Relaxed structures: BiSbSeTe2

Biaxial strain was applied to a sheet of BiSbSeTe2 in its plane. Positive strain is tensile. Only the atoms relaxed in the strained cells.

A sheet of BiSbSeTe2, +1% biaxial strain in its plane, relaxed in PBE (GPAW):
5
Lattice="0 4.3196 0 -3.7409 -2.1598 0 0 0 20.1195" pbc="T T F"
Te -1.247 2.16 6.498
Sb 0 0 8.194
Se -2.494 0 9.963
Bi -1.247 2.16 11.84
Te 0 0 13.616

A sheet of BiSbSeTe2, +2% biaxial strain in its plane, relaxed in PBE (GPAW):
5
Lattice="0 4.3624 0 -3.7779 -2.1812 0 0 0 20.1195" pbc="T T F"
Te -1.259 2.181 6.534
Sb 0 0 8.212
Se -2.519 0 9.964
Bi -1.259 2.181 11.822
Te 0 0 13.579

A sheet of BiSbSeTe2, +4% biaxial strain in its plane, relaxed in PBE (GPAW):
5
Lattice="0 4.4479 0 -3.852 -2.224 0 0 0 20.1195" pbc="T T F"
Te -1.284 2.224 6.606
Sb 0 0 8.249
Se -2.568 0 9.966
Bi -1.284 2.224 11.786
Te 0 0 13.505
